Relaxed structures: Al3PSb2

One point defect at a time was put into Al3PSb2: Al vacancy (site 2 of 6); Al vacancy (site 3 of 6); Sb vacancy (site 2 of 4). The perfect cell has 36 atoms. Its lattice was held, and the atoms relaxed.

Al3PSb2 (P3m1), relaxed in r2SCAN+rVV10:
{"group": "P3m1", "cell": {"a": 4.189, "c": 20.598}, "sites": [["Al", "1a", 0, 0, 0.0054], ["Al", "1a", 0, 0, 0.5051], ["Al", "1b", "1/3", "2/3", 0.3289], ["Al", "1b", "1/3", "2/3", 0.8287], ["Al", "1c", "2/3", "1/3", 0.1525], ["Al", "1c", "2/3", "1/3", 0.6816], ["P", "1a", 0, 0, 0.1206], ["P", "1c", "2/3", "1/3", 0.7968], ["Sb", "1a", 0, 0, 0.6337], ["Sb", "1b", "1/3", "2/3", 0.4577], ["Sb", "1b", "1/3", "2/3", 0.9576], ["Sb", "1c", "2/3", "1/3", 0.2815]]}

A neutral Al vacancy (site 2 of 6) in Al3PSb2 (P3m1), 36-atom cell, relaxed in r2SCAN:
{"group": "P31m", "cell": {"a": 7.277, "c": 20.649}, "sites": [["Al", "1a", 0, 0, 0.3277], ["Al", "2b", "1/3", "2/3", 0.3291], ["Al", "2b", "1/3", "2/3", 0.8275], ["Al", "3c", 0, 0.3153, 0.0024], ["Al", "3c", 0, 0.3323, 0.5073], ["Al", "3c", 0, 0.6665, 0.1505], ["Al", "3c", 0, 0.6668, 0.6898], ["P", "3c", 0, 0.3296, 0.1183], ["P", "3c", 0, 0.641, 0.8011], ["Sb", "1a", 0, 0, 0.4572], ["Sb", "1a", 0, 0, 0.9322], ["Sb", "2b", "1/3", "2/3", 0.4587], ["Sb", "2b", "1/3", "2/3", 0.9577], ["Sb", "3c", 0, 0.3307, 0.6362], ["Sb", "3c", 0, 0.6653, 0.2806]]}

A neutral Al vacancy (site 2 of 6) in Al3PSb2 (P3m1), 36-atom cell, relaxed in PBEsol:
{"group": "P31m", "cell": {"a": 7.254, "c": 20.588}, "sites": [["Al", "1a", 0, 0, 0.3272], ["Al", "2b", "1/3", "2/3", 0.3293], ["Al", "2b", "1/3", "2/3", 0.8278], ["Al", "3c", 0, 0.3051, 0], ["Al", "3c", 0, 0.3321, 0.5089], ["Al", "3c", 0, 0.666, 0.1489], ["Al", "3c", 0, 0.6681, 0.6924], ["P", "3c", 0, 0.328, 0.1165], ["P", "3c", 0, 0.6509, 0.805], ["Sb", "1a", 0, 0, 0.4575], ["Sb", "1a", 0, 0, 0.9191], ["Sb", "2b", "1/3", "2/3", 0.4592], ["Sb", "2b", "1/3", "2/3", 0.958], ["Sb", "3c", 0, 0.3321, 0.6382], ["Sb", "3c", 0, 0.6646, 0.2796]]}

A neutral Al vacancy (site 2 of 6) in Al3PSb2 (P3m1), 36-atom cell, relaxed in r2SCAN+rVV10:
{"group": "P31m", "cell": {"a": 7.256, "c": 20.598}, "sites": [["Al", "1a", 0, 0, 0.3276], ["Al", "2b", "1/3", "2/3", 0.3293], ["Al", "2b", "1/3", "2/3", 0.8276], ["Al", "3c", 0, 0.3126, 0.0017], ["Al", "3c", 0, 0.3323, 0.5078], ["Al", "3c", 0, 0.6662, 0.1501], ["Al", "3c", 0, 0.6678, 0.6905], ["P", "3c", 0, 0.329, 0.1179], ["P", "3c", 0, 0.6451, 0.8023], ["Sb", "1a", 0, 0, 0.4573], ["Sb", "1a", 0, 0, 0.9284], ["Sb", "2b", "1/3", "2/3", 0.4588], ["Sb", "2b", "1/3", "2/3", 0.9577], ["Sb", "3c", 0, 0.3315, 0.6366], ["Sb", "3c", 0, 0.6651, 0.2803]]}

A neutral Al vacancy (site 3 of 6) in Al3PSb2 (P3m1), 36-atom cell, spin-polarized, relaxed in r2SCAN:
{"group": "P31m", "cell": {"a": 7.277, "c": 20.649}, "sites": [["Al", "1a", 0, 0, 0.1522], ["Al", "2b", "1/3", "2/3", 0.1517], ["Al", "2b", "1/3", "2/3", 0.678], ["Al", "3c", 0, 0.3334, 0.8255], ["Al", "3c", 0, 0.3345, 0.3302], ["Al", "3c", 0, 0.6673, 0.0038], ["Al", "3c", 0, 0.669, 0.5093], ["P", "1a", 0, 0, 0.8001], ["P", "2b", "1/3", "2/3", 0.794], ["P", "3c", 0, 0.6668, 0.1195], ["Sb", "1a", 0, 0, 0.2822], ["Sb", "2b", "1/3", "2/3", 0.2813], ["Sb", "3c", 0, 0.3336, 0.9557], ["Sb", "3c", 0, 0.3344, 0.4593], ["Sb", "3c", 0, 0.7105, 0.638]]}

A neutral Al vacancy (site 3 of 6) in Al3PSb2 (P3m1), 36-atom cell, spin-polarized, relaxed in PBEsol:
{"group": "P31m", "cell": {"a": 7.254, "c": 20.588}, "sites": [["Al", "1a", 0, 0, 0.1522], ["Al", "2b", "1/3", "2/3", 0.1513], ["Al", "2b", "1/3", "2/3", 0.6785], ["Al", "3c", 0, 0.3258, 0.8232], ["Al", "3c", 0, 0.3349, 0.331], ["Al", "3c", 0, 0.6674, 0.0038], ["Al", "3c", 0, 0.6687, 0.5114], ["P", "1a", 0, 0, 0.7907], ["P", "2b", "1/3", "2/3", 0.7944], ["P", "3c", 0, 0.6669, 0.1198], ["Sb", "1a", 0, 0, 0.2826], ["Sb", "2b", "1/3", "2/3", 0.2813], ["Sb", "3c", 0, 0.3336, 0.9543], ["Sb", "3c", 0, 0.334, 0.4602], ["Sb", "3c", 0, 0.7202, 0.6401]]}

A neutral Al vacancy (site 3 of 6) in Al3PSb2 (P3m1), 36-atom cell, spin-polarized, relaxed in r2SCAN+rVV10:
{"group": "P31m", "cell": {"a": 7.256, "c": 20.598}, "sites": [["Al", "1a", 0, 0, 0.1521], ["Al", "2b", "1/3", "2/3", 0.1516], ["Al", "2b", "1/3", "2/3", 0.6777], ["Al", "3c", 0, 0.3332, 0.8249], ["Al", "3c", 0, 0.3345, 0.3305], ["Al", "3c", 0, 0.6672, 0.0037], ["Al", "3c", 0, 0.669, 0.5101], ["P", "1a", 0, 0, 0.799], ["P", "2b", "1/3", "2/3", 0.7938], ["P", "3c", 0, 0.6668, 0.1195], ["Sb", "1a", 0, 0, 0.2822], ["Sb", "2b", "1/3", "2/3", 0.2813], ["Sb", "3c", 0, 0.3334, 0.9553], ["Sb", "3c", 0, 0.3344, 0.4595], ["Sb", "3c", 0, 0.7127, 0.6386]]}

A neutral Sb vacancy (site 2 of 4) in Al3PSb2 (P3m1), 36-atom cell, relaxed in r2SCAN:
35
Lattice="0 7.2769 0 -6.302 -3.6385 0 0 0 20.6492" pbc="T T T"
Al -4.192 -0.055 0.076
Al -2.121 3.584 0.076
Al -0.006 7.224 0.06
P -4.195 0.001 2.477
P -0.006 0.008 2.473
P -2.118 3.639 2.477
Al -2.097 -1.206 3.172
Al -4.216 2.433 3.172
Al -0.006 2.461 3.171
Sb -2.095 -1.14 5.875
Sb -4.218 2.498 5.875
Sb -0.006 2.587 5.878
Al -4.237 -2.339 6.839
Al -2.076 1.299 6.839
Al -0.006 5.005 7.015
Sb -4.277 -2.223 9.506
Sb -2.036 1.416 9.506
Sb -0.006 5.24 9.767
Al -4.166 0.209 10.475
Al -2.147 3.848 10.475
Al -0.006 0.442 10.977
Sb -4.002 -0.157 13.1
Sb -2.311 3.481 13.1
Al -0.006 2.023 13.592
Al -4.733 2.294 14.036
Al -1.58 5.933 14.036
P -0.006 2.195 16.13
P -4.243 2.274 16.385
P -2.07 5.913 16.385
Al -2.071 1.064 16.983
Al -4.242 4.702 16.983
Al -0.006 4.674 17.026
Sb -2.103 1.162 19.689
Sb -4.21 4.801 19.689
Sb -0.006 4.763 19.725

A neutral Sb vacancy (site 2 of 4) in Al3PSb2 (P3m1), 36-atom cell, relaxed in PBEsol:
35
Lattice="0 7.2544 0 -6.2825 -3.6272 0 0 0 20.5884" pbc="T T T"
Al -0.006 7.203 0.047
Al -4.175 -0.056 0.067
Al -2.118 3.572 0.067
P -4.179 0.001 2.469
P -0.006 0.01 2.464
P -2.115 3.628 2.469
Al -2.089 -1.204 3.157
Al -4.204 2.423 3.157
Al -0.006 2.455 3.151
Sb -2.086 -1.143 5.862
Sb -4.207 2.485 5.862
Sb -0.006 2.599 5.858
Al -4.233 -2.329 6.832
Al -2.06 1.298 6.832
Al -0.006 5.004 7.041
Sb -4.305 -2.237 9.493
Sb -1.989 1.39 9.493
Sb -0.006 5.254 9.789
Al -4.142 0.209 10.46
Al -2.152 3.836 10.46
Al -0.006 0.462 11.095
Sb -3.941 -0.16 13.078
Sb -2.353 3.467 13.078
Al -0.006 2.043 13.536
Al -4.792 2.277 13.965
Al -1.502 5.904 13.965
P -0.006 2.187 16.055
P -4.231 2.259 16.312
P -2.062 5.886 16.312
Al -2.07 1.054 16.897
Al -4.223 4.681 16.897
Al -0.006 4.651 16.952
Sb -2.096 1.16 19.605
Sb -4.197 4.787 19.605
Sb -0.006 4.745 19.652

A neutral Sb vacancy (site 2 of 4) in Al3PSb2 (P3m1), 36-atom cell, relaxed in r2SCAN+rVV10:
35
Lattice="0 7.2559 0 -6.2838 -3.6279 0 0 0 20.5981" pbc="T T T"
Al -4.178 -0.056 0.074
Al -2.117 3.572 0.074
Al -0.006 7.203 0.057
P -4.181 0 2.472
P -0.006 0.008 2.468
P -2.114 3.628 2.472
Al -2.09 -1.204 3.164
Al -4.204 2.424 3.164
Al -0.006 2.454 3.161
Sb -2.087 -1.139 5.862
Sb -4.208 2.489 5.862
Sb -0.006 2.587 5.863
Al -4.227 -2.332 6.824
Al -2.067 1.296 6.824
Al -0.006 4.995 7.017
Sb -4.276 -2.214 9.483
Sb -2.019 1.414 9.483
Sb -0.006 5.24 9.762
Al -4.148 0.215 10.453
Al -2.146 3.843 10.453
Al -0.006 0.455 10.992
Sb -3.974 -0.159 13.071
Sb -2.321 3.469 13.071
Al -0.006 2.017 13.543
Al -4.745 2.283 13.994
Al -1.55 5.911 13.994
P -0.006 2.185 16.078
P -4.232 2.263 16.339
P -2.063 5.89 16.339
Al -2.067 1.057 16.931
Al -4.227 4.685 16.931
Al -0.006 4.652 16.979
Sb -2.096 1.159 19.632
Sb -4.198 4.786 19.632
Sb -0.006 4.746 19.673
